Relaxed structures: Rh5B4

In Rh5B4, every Rh atom was replaced by Ir or Pt. Each began in the structure of Rh5B4, and the atoms and the lattice relaxed within its symmetry.

Pt5B4 (P63/mmc), held on the lattice of Rh5B4, relaxed in PBEsol (Quantum ESPRESSO):
{"group": "P6_3/mmc", "cell": {"a": 3.314, "c": 20.091}, "sites": [["B", "4f", "1/3", "2/3", 0.5886], ["B", "4f", "1/3", "2/3", 0.7004], ["Pt", "2c", "1/3", "2/3", 0.25], ["Pt", "4e", 0, 0, 0.1436], ["Pt", "4f", "1/3", "2/3", 0.0465]]}
